Relaxed structures: CsF

In a sheet of CsF, every Cs atom was replaced by K, Rb or Ag. Each began in the structure of CsF, and the atoms and the in-plane lattice relaxed within its symmetry.

A sheet of CsF, relaxed in PBEsol (VASP):
4
Lattice="-2.9138 -2.9138 0 2.9138 -2.9138 0 0 0 16.3656" pbc="T T F"
Cs 0 -4.371 6.645
F 0 -1.457 6.856
F 0 -4.371 9.509
Cs 0 -1.457 9.721

A sheet of CsF, relaxed in WC (GPAW):
4
Lattice="-2.9096 -2.9096 0 2.9096 -2.9096 0 0 0 16.3656" pbc="T T F"
Cs 0 -4.364 6.644
F 0 -1.455 6.853
F 0 -4.364 9.513
Cs 0 -1.455 9.722

A sheet of KF, relaxed in PBEsol (VASP):
4
Lattice="-2.5989 -2.5989 0 2.5989 -2.5989 0 0 0 15.7691" pbc="T T F"
K 0 -3.898 6.547
F 0 -1.299 6.595
F 0 -3.898 9.174
K 0 -1.299 9.222

A sheet of KF, relaxed in WC (GPAW):
4
Lattice="-2.5904 -2.5904 0 2.5904 -2.5904 0 0 0 15.7691" pbc="T T F"
K 0 -3.886 6.547
F 0 -1.295 6.592
F 0 -3.886 9.177
K 0 -1.295 9.222

A sheet of KF, relaxed in r2SCAN (VASP):
4
Lattice="-2.5978 -2.5978 0 2.5978 -2.5978 0 0 0 15.7691" pbc="T T F"
K 0 -3.897 6.534
F 0 -1.299 6.597
F 0 -3.897 9.172
K 0 -1.299 9.235

A sheet of RbF, relaxed in PBEsol (VASP):
4
Lattice="-2.7475 -2.7475 0 2.7475 -2.7475 0 0 0 15.9169" pbc="T T F"
Rb 0 -4.121 6.536
F 0 -1.374 6.634
F 0 -4.121 9.283
Rb 0 -1.374 9.381

A sheet of RbF, relaxed in WC (GPAW):
4
Lattice="-2.7434 -2.7434 0 2.7434 -2.7434 0 0 0 15.9169" pbc="T T F"
Rb 0 -4.115 6.534
F 0 -1.372 6.628
F 0 -4.115 9.289
Rb 0 -1.372 9.383

A sheet of RbF, relaxed in r2SCAN (VASP):
4
Lattice="-2.7554 -2.7554 0 2.7554 -2.7554 0 0 0 15.9169" pbc="T T F"
Rb 0 -4.133 6.524
F 0 -1.378 6.62
F 0 -4.133 9.297
Rb 0 -1.378 9.393

A sheet of AgF, unstable to distortion according to a learned potential, relaxed in PBEsol (VASP):
4
Lattice="-2.2083 -2.2083 0 2.2083 -2.2083 0 0 0 15.5261" pbc="T T F"
F 0 -1.104 5.981
Ag 0 -3.312 6.804
Ag 0 -1.104 8.722
F 0 -3.312 9.545

A sheet of AgF, unstable to distortion according to a learned potential, relaxed in WC (GPAW):
4
Lattice="-2.1879 -2.1879 0 2.1879 -2.1879 0 0 0 15.5261" pbc="T T F"
F 0 -1.094 5.927
Ag 0 -3.282 6.805
Ag 0 -1.094 8.721
F 0 -3.282 9.599

A sheet of RbF, held on the lattice of CsF, relaxed in PBEsol (VASP):
4
Lattice="-2.9146 -2.9146 0 2.9146 -2.9146 0 0 0 16.3656" pbc="T T F"
Rb 0 -4.372 6.806
F 0 -1.457 6.887
F 0 -4.372 9.478
Rb 0 -1.457 9.559

A sheet of RbF, held on the lattice of CsF, relaxed in WC (GPAW):
4
Lattice="-2.9097 -2.9097 0 2.9097 -2.9097 0 0 0 16.3656" pbc="T T F"
Rb 0 -4.365 6.805
F 0 -1.455 6.885
F 0 -4.365 9.481
Rb 0 -1.455 9.561

A sheet of RbF, held on the lattice of CsF, relaxed in r2SCAN (VASP):
4
Lattice="-2.9433 -2.9433 0 2.9433 -2.9433 0 0 0 16.3656" pbc="T T F"
Rb 0 -4.415 6.797
F 0 -1.472 6.876
F 0 -4.415 9.49
Rb 0 -1.472 9.569
